Relaxed structures: Mg3CdSn2O8

One point defect at a time was put into Mg3CdSn2O8: O vacancy (next to 1 Cd, 1 Mg and 2 Sn); Mg vacancy (4-fold site); Sn vacancy. The perfect cell has 28 atoms. Its lattice was held, and the atoms relaxed.

A neutral O vacancy (next to 1 Cd, 1 Mg and 2 Sn) in Mg3CdSn2O8 (C2/m), 28-atom cell, relaxed in r2SCAN:
27
Lattice="0 -6.2778 0 -1.8442 3.1389 -5.1465 8.7892 3.1389 -5.06" pbc="T T T"
O 6.148 1.625 -8.753
O 6.148 4.653 -8.753
Mg 5.169 3.139 -7.68
Sn 7.856 -1.568 -7.635
Sn 7.856 1.568 -7.635
O 4.264 -1.614 -6.558
O 4.264 1.614 -6.558
O 1.787 3.139 -6.553
O 7.022 0 -6.517
O 7.007 3.139 -6.458
O 1.63 0 -6.434
Mg -0.111 3.139 -5.893
Mg 5.14 0 -5.796
Cd 3.631 -3.139 -5.027
Mg 7.298 -3.139 -4.444
Mg 1.777 0 -4.386
O -0.124 -3.139 -3.757
O -0.113 0 -3.678
O 5.23 0 -3.717
O 2.633 -1.622 -3.639
O 2.633 1.622 -3.639
Mg 1.722 -3.139 -2.555
Sn 4.379 -4.669 -2.536
Sn 4.379 -1.609 -2.536
O 0.757 -4.673 -1.45
O 0.757 -1.605 -1.45
Cd 0.011 -3.139 -0.008

A neutral O vacancy (next to 1 Cd, 1 Mg and 2 Sn) in Mg3CdSn2O8 (C2/m), 28-atom cell, relaxed in PBEsol:
27
Lattice="0 -6.2915 0 -1.8484 3.1457 -5.1436 8.8041 3.1457 -5.0553" pbc="T T T"
O 6.153 1.632 -8.749
O 6.153 4.659 -8.749
Mg 5.178 3.146 -7.671
Sn 7.868 1.571 -7.63
Sn 7.868 4.72 -7.63
O 4.273 -1.621 -6.546
O 7.032 0 -6.507
O 4.273 1.621 -6.546
O 1.788 3.146 -6.542
O 7.014 3.146 -6.452
O 1.629 0 -6.43
Mg -0.117 3.146 -5.889
Mg 5.146 0 -5.788
Cd 3.631 -3.146 -5.024
Mg 7.319 -3.146 -4.445
Mg 1.785 0 -4.386
O -0.122 -3.146 -3.761
O -0.112 0 -3.685
O 5.244 0 -3.714
O 2.637 -1.63 -3.641
O 2.637 1.63 -3.641
Mg 1.725 -3.146 -2.551
Sn 4.387 -4.681 -2.533
Sn 4.387 -1.611 -2.533
O 0.76 -4.68 -1.447
O 0.76 -1.611 -1.447
Cd 0.009 -3.146 -0.009

A neutral Mg vacancy (4-fold site) in Mg3CdSn2O8 (C2/m), 28-atom cell, spin-polarized, relaxed in r2SCAN:
27
Lattice="0 -6.2778 0 -1.8442 3.1389 -5.1465 8.7892 3.1389 -5.06" pbc="T T T"
O 6.167 1.632 -8.791
O 6.167 4.646 -8.791
Sn 2.547 1.591 -7.66
Mg 5.19 3.139 -7.674
Sn 2.547 4.686 -7.66
O 7.142 0 -6.585
O 4.215 -1.757 -6.489
O 1.702 0 -6.516
O 4.215 1.757 -6.489
O 1.637 3.139 -6.539
O 7.068 3.139 -6.5
Mg -0.186 3.139 -5.823
Cd 3.474 -3.139 -5.08
Cd 8.756 0 -5.082
Mg 1.875 0 -4.46
Mg 7.06 -3.139 -4.378
O -0.06 -3.139 -3.777
O 2.682 -1.663 -3.67
O -0.069 0 -3.724
O 2.682 1.663 -3.67
O 5.243 -3.139 -3.567
O 5.216 0 -3.552
Mg 1.743 -3.139 -2.552
Sn -0.916 -1.574 -2.594
Sn -0.916 1.574 -2.594
O 0.801 -4.646 -1.452
O 0.801 -1.632 -1.452

A neutral Mg vacancy (4-fold site) in Mg3CdSn2O8 (C2/m), 28-atom cell, spin-polarized, relaxed in PBEsol (doubtful):
27
Lattice="0 -6.2915 0 -1.8484 3.1457 -5.1436 8.8041 3.1457 -5.0553" pbc="T T T"
O 6.17 1.64 -8.766
O 6.17 4.652 -8.766
Sn 2.563 1.598 -7.661
Sn 2.563 4.694 -7.661
Mg 5.195 3.146 -7.646
O 7.157 0 -6.551
O 1.619 3.146 -6.556
O 1.693 0 -6.529
O 7.081 3.146 -6.478
O 4.205 -1.758 -6.444
O 4.205 1.758 -6.444
Mg -0.204 3.146 -5.822
Cd 3.471 -3.146 -5.086
Cd 8.778 0 -5.069
Mg 1.883 0 -4.482
Mg 7.093 -3.146 -4.364
O -0.061 -3.146 -3.779
O 2.694 -1.687 -3.704
O -0.066 0 -3.733
O 2.694 1.687 -3.704
O 5.257 -3.146 -3.576
O 5.232 0 -3.559
Sn -0.918 -1.579 -2.585
Sn -0.918 1.579 -2.585
Mg 1.739 -3.146 -2.549
O 0.811 -4.654 -1.459
O 0.811 -1.637 -1.459

A neutral Sn vacancy in Mg3CdSn2O8 (C2/m), 28-atom cell, spin-polarized, relaxed in r2SCAN:
27
Lattice="0 -6.2778 0 -1.8442 3.1389 -5.1465 8.7892 3.1389 -5.06" pbc="T T T"
O 5.966 4.652 -8.87
O 6.134 1.668 -8.773
Mg 5.266 3.181 -7.59
O 4.24 1.645 -6.555
O 1.725 3.127 -6.563
O 4.256 -1.599 -6.534
O 1.73 -0.008 -6.522
O 6.946 2.96 -6.385
O 6.991 0.26 -6.339
Mg 5.129 0.043 -5.769
Mg -0.122 3.056 -5.803
Cd 3.472 3.139 -5.103
Mg 7.067 -3.056 -4.404
Mg 1.816 -0.043 -4.438
O -0.046 -0.26 -3.868
O -0.001 -2.96 -3.821
O 2.705 -1.645 -3.651
O 5.215 0.008 -3.685
O 2.689 1.599 -3.672
O 5.22 -3.127 -3.643
Mg 1.679 -3.181 -2.617
Sn -0.922 -1.569 -2.573
Sn 4.395 -1.569 -2.53
Sn 4.395 1.569 -2.53
O 0.811 -1.668 -1.434
O 0.979 -4.652 -1.337
Cd 0 -3.139 0

A neutral Sn vacancy in Mg3CdSn2O8 (C2/m), 28-atom cell, spin-polarized, relaxed in PBEsol:
27
Lattice="0 -6.2915 0 -1.8484 3.1457 -5.1436 8.8041 3.1457 -5.0553" pbc="T T T"
O 5.973 4.557 -8.918
O 6.144 1.624 -8.789
Mg 5.291 3.178 -7.608
O 4.272 -1.614 -6.536
O 1.747 0.001 -6.515
O 4.249 1.652 -6.538
O 1.718 3.143 -6.548
O 6.931 2.94 -6.401
O 7.022 0.222 -6.334
Mg 5.148 0.034 -5.757
Mg -0.16 3.154 -5.776
Cd 3.478 3.146 -5.099
Mg 7.116 -3.154 -4.423
Mg 1.807 -0.034 -4.442
O -0.066 -0.222 -3.865
O 0.025 -2.94 -3.798
O 5.237 -3.143 -3.65
O 2.707 -1.652 -3.661
O 5.209 -0.001 -3.684
O 2.684 1.614 -3.663
Mg 1.665 -3.178 -2.591
Sn -0.924 -1.573 -2.572
Sn 4.402 -1.573 -2.528
Sn 4.402 1.573 -2.528
O 0.811 -1.624 -1.41
O 0.983 -4.557 -1.281
Cd 0 -3.146 0
